Sn6SSe3Te2 (C2/m)

Sn6SSe3Te2 was derived from Ge6SSe3Te2 (C2/m; itself made from Ge2SeTe by substitution) by replacing Ge by Sn.

How was it computed?
Structure relaxed by r2SCAN in the program VASP. Relaxed separately: PBEsol (GPAW), the machine-learned potential PET-MAD-S 1.6 and r2SCAN+rVV10 (VASP).

Computing times, on virtual CPUs of a shared Intel Xeon server
Method | k-points | One run
r2SCAN (VASP) | 9×5×9 | not given
r2SCAN (GPAW) | 9×5×9 | 39 min on 8 CPUs
PBEsol (GPAW) | 9×5×9 | 9.9 min on 8 CPUs
r2SCAN+rVV10 (VASP) | 9×5×9 | not given
PET-MAD-S 1.6 | n/a | under 1 s on 1 CPU
One run is the wall time to compute the 12-atom cell from scratch, at fixed geometry with those k-points, plus any analysis of its bands, orbitals and charges, which differs between methods.

A machine-learned potential finds that this structure, once disturbed, distorts and gains at least 7 meV per atom. The formation energy's elemental references include the S8 molecule.

Where are the atoms?
data_Sn6SSe3Te2
_symmetry_space_group_name_H-M 'C2/m'
_symmetry_Int_Tables_number 12
_cell_length_a 18.85
_cell_length_b 4.32
_cell_length_c 8.635
_cell_angle_alpha 90
_cell_angle_beta 103.62
_cell_angle_gamma 90
loop_
_atom_site_label
_atom_site_fract_x
_atom_site_fract_y
_atom_site_fract_z
S1 0 0 0.5
Sn1 0.1637 0 0.5711
Sn2 0.161 0 0.0948
Sn3 0.5027 0 0.2624
Se1 0 0 0
Se2 0.3287 0 0.6646
Te1 0.3348 0 0.1669

What does the calculation predict?
Method | Formation energy (eV/atom) | Volume per atom (Å³) | Bulk modulus (GPa)
r2SCAN | −0.335 | 28.48 | n/a
PBEsol | −0.371 | 27.30 | n/a
PET-MAD-S 1.6 | −0.354 | 28.70 | 44
r2SCAN+rVV10 | −0.378 | 27.93 | n/a

It has no band gap in r2SCAN.

What is known of its stability?
At 0 K, PET-MAD-S 1.6 finds it unstable, with imaginary vibration at the zone centre (down to 90i cm⁻¹).